Relaxed structures: WAlO4

In WAlO4, every O atom was replaced by S or Se. Each began in the structure of WAlO4, and the atoms and the lattice relaxed within its symmetry.

WAlS4 (Pmmm), unstable to distortion according to a learned potential, relaxed in PBEsol (VASP):
{"group": "Pmmm", "cell": {"a": 3.396, "b": 8.045, "c": 8.093}, "sites": [["Al", "1d", 0.5, 0, 0.5], ["Al", "1g", 0, 0.5, 0.5], ["S", "2m", 0, 0.2931, 0], ["S", "2n", 0, 0.1972, 0.5], ["S", "2s", 0.5, 0, 0.2018], ["S", "2t", 0.5, 0.5, 0.2937], ["W", "1a", 0, 0, 0], ["W", "1f", 0.5, 0.5, 0]]}

WAlSe4 (Pmmm), unstable to distortion according to a learned potential, relaxed in PBEsol (VASP):
{"group": "Pmmm", "cell": {"a": 3.587, "b": 8.49, "c": 8.548}, "sites": [["Al", "1d", 0.5, 0, 0.5], ["Al", "1g", 0, 0.5, 0.5], ["Se", "2m", 0, 0.2934, 0], ["Se", "2n", 0, 0.1973, 0.5], ["Se", "2s", 0.5, 0, 0.2017], ["Se", "2t", 0.5, 0.5, 0.2944], ["W", "1a", 0, 0, 0], ["W", "1f", 0.5, 0.5, 0]]}
